Relaxed structures: ZnS

Shear strain was applied to ZnS between [11-20] and [1-100]. The strain is the decrease of the right angle between them, in hundredths of a radian. Only the atoms relaxed in the strained cells.

ZnS (P63mc), relaxed in r2SCAN (VASP):
{"group": "P6_3mc", "cell": {"a": 3.809, "c": 31.114}, "sites": [["S", "2a", 0, 0, 0.0749], ["S", "2a", 0, 0, 0.2751], ["S", "2b", "1/3", "2/3", 0.1751], ["S", "2b", "1/3", "2/3", 0.4749], ["S", "2b", "1/3", "2/3", 0.875], ["Zn", "2a", 0, 0, 0.2001], ["Zn", "2a", 0, 0, 0.4999], ["Zn", "2b", "1/3", "2/3", 0.1], ["Zn", "2b", "1/3", "2/3", 0.3999], ["Zn", "2b", "1/3", "2/3", 0.8]]}

ZnS (P63mc), +0.75% shear strain between [11-20] and [1-100], relaxed in r2SCAN (VASP):
{"group": "P2_1", "cell": {"a": 3.797, "b": 31.117, "c": 3.809, "beta": 119.68}, "sites": [["S", "2a", 0.0006, 0.2249, 0.001], ["S", "2a", 0.0016, 0.9251, 0.9981], ["S", "2a", 0.3315, 0.525, 0.6673], ["S", "2a", 0.3336, 0.8249, 0.6634], ["S", "2a", 0.3348, 0.125, 0.6668], ["Zn", "2a", 0.0002, 0.7999, 0.9986], ["Zn", "2a", 0.002, 0.0001, 0.9978], ["Zn", "2a", 0.3318, 0.6001, 0.6681], ["Zn", "2a", 0.334, 0.2, 0.6659], ["Zn", "2a", 0.335, 0.9, 0.6631]]}

ZnS (P63mc), +1.5% shear strain between [11-20] and [1-100], relaxed in r2SCAN (VASP):
{"group": "P2_1", "cell": {"a": 3.784, "b": 31.117, "c": 3.809, "beta": 119.35}, "sites": [["S", "2a", 0.0018, 0.2249, 0.0042], ["S", "2a", 0.0031, 0.9251, 0.9969], ["S", "2a", 0.3303, 0.5251, 0.6676], ["S", "2a", 0.3311, 0.8249, 0.6529], ["S", "2a", 0.3362, 0.125, 0.6679], ["Zn", "2a", 0.003, 0.2999, 0.011], ["Zn", "2a", 0.0032, 0.0001, 0.9959], ["Zn", "2a", 0.3303, 0.6001, 0.6688], ["Zn", "2a", 0.3351, 0.2, 0.6668], ["Zn", "2a", 0.3368, 0.9, 0.6608]]}

ZnS (P63mc), +2.25% shear strain between [11-20] and [1-100], relaxed in r2SCAN (VASP):
{"group": "P2_1", "cell": {"a": 3.772, "b": 31.117, "c": 3.809, "beta": 119.03}, "sites": [["S", "2a", 0.0011, 0.9251, 0.9875], ["S", "2a", 0.0035, 0.2249, 0.0154], ["S", "2a", 0.3302, 0.525, 0.6671], ["S", "2a", 0.3316, 0.8249, 0.6461], ["S", "2a", 0.3359, 0.125, 0.6706], ["Zn", "2a", 0.0022, 0.2999, 0.0151], ["Zn", "2a", 0.0034, 0.0001, 0.995], ["Zn", "2a", 0.3308, 0.6, 0.6686], ["Zn", "2a", 0.3344, 0.9, 0.6485], ["Zn", "2a", 0.3373, 0.2, 0.6774]]}
